Crystal record: Au3TaTe4 (P-42m)

This crystal was derived from Au3NbTe4 (P-43m) by rearranging the Nb and Au atoms into a pattern of space group P-42m, then replacing Nb by Ta.

Method
r2SCAN: meta-GGA DFT (VASP), gave the structure
PBEsol: plane-wave DFT (VASP), relaxed for itself
MACE-MPA-0: machine-learned potential, relaxed for itself

Computing times, on virtual CPUs of a shared Intel Xeon server
Method | k-points | One run
r2SCAN (VASP) | 6×6×6 | not given
r2SCAN (GPAW) | 6×6×6 | 2.5 min on 8 CPUs
PBEsol (VASP) | 6×6×6 | not given
MN15-L (VASP) | 6×6×6 | not given
rSCAN (GPAW) | 6×6×6 | 5.5 min on 4 CPUs
HSE06 (VASP) | 6×6×6 | not given
MACE-MPA-0 | n/a | under 1 s on 1 CPU
One run is the wall time to compute the 8-atom cell from scratch, at fixed geometry with those k-points, plus any analysis of its bands, orbitals and charges, which differs between methods. HSE06 (VASP) takes its exact exchange from every second k-point along each axis.

A machine-learned potential finds that this structure, once disturbed, distorts and gains at least 11 meV per atom. The density of states is a broadened average over interpolated bands, and can be 20% or more from the value at the Fermi level itself.

Structure
The crystal is tetragonal (P-42m). Its primitive cell in extended XYZ format, in Å:
8
Lattice="0 6.1647 0 0 0 -6.1647 -6.0746 0 0" pbc="T T T"
Au -3.037 3.082 -3.082
Au -3.037 0 -3.082
Au -3.037 3.082 0
Te -4.776 1.446 -4.719
Te -4.776 4.719 -1.446
Te -1.298 4.719 -4.719
Te -1.298 1.446 -1.446
Ta 0 3.082 -3.082

Stability
At 0 K, MACE-MPA-0 finds it unstable, with imaginary vibration at the zone centre (down to 25i cm⁻¹).

Properties
Property | r2SCAN | PBEsol | MACE-MPA-0
Formation energy (eV/atom) | −0.093 | −0.009 | −0.120
Volume per atom (Å³) | 28.86 | 27.08 | 31.19
Density of states at E_F (states/eV per atom) | 0.08 | 0.12 | n/a

It has no band gap in r2SCAN, and the states at the Fermi level are mainly Te p, Au d and Ta d.